Crystal record: Li3In2CoO6 (C2/m)

Li3In2CoO6 was built from NaCoO2 (R-3m) by replacing Na by Li, then replacing 66.7% of the Co by In in an ordered pattern.

How was it computed?
The geometry is from PBEsol (VASP, 520 eV cutoff) under symmetry constraints. Values from PBE+U (our DFT code; an effective U of 5 eV on Co d (orthogonalised atomic orbitals)) and r2SCAN (our DFT code) follow a separate relaxation.

Computing times, on virtual CPUs of a shared Intel Xeon (Granite Rapids) server
Method | k-points | One run
PBEsol (VASP) | 6×6×5 | not given
PBE+U (our DFT code) | 6×6×5 | 38 s on 1 CPU
r2SCAN (our DFT code) | 6×6×5 | 66 s on 1 CPU
One run is the wall time to compute the 12-atom cell from scratch, at fixed geometry with those k-points, plus any analysis of its bands, orbitals and charges, which differs between methods.

The properties listed below are for a state with no moment on Co.

What does the calculation predict?
Property | PBEsol | PBE+U | r2SCAN
Band gap (eV) | 1.27 | 2.92 | 2.26
Formation energy (eV/atom) | −1.695 | n/a | −1.838
Volume per atom (Å³) | 9.98 | 10.36 | 9.98
Bulk modulus (GPa) | 113 | n/a | n/a
Shear modulus (GPa) | 56 | n/a | n/a
Debye temperature from elasticity (K) | 485 | n/a | n/a

In PBEsol the gap is direct in this ordered cell; the valence edge is mainly Co d; the conduction edge is mainly Co d.

What is known of its stability?
At 0 K, PBEsol finds no imaginary vibration at the zone centre. Its PBEsol energy of mixing from LiCoO2 and LiInO2 in the R-3m structure is +39 meV/atom.

Where are the atoms?
data_Li3In2CoO6
_symmetry_space_group_name_H-M 'C2/m'
_symmetry_Int_Tables_number 12
_cell_length_a 5.283
_cell_length_b 9.352
_cell_length_c 5.096
_cell_angle_alpha 90
_cell_angle_beta 107.99
_cell_angle_gamma 90
loop_
_atom_site_label
_atom_site_fract_x
_atom_site_fract_y
_atom_site_fract_z
O1 0.2653 0 0.7274
O2 0.2824 0.1477 0.269
Li1 0 0 0
Li2 0 0.3661 0
In1 0 0.1687 0.5
Co1 0 0.5 0.5

In has 6 O at 2.18 to 2.19 Å; Co has 6 O at 1.94 Å.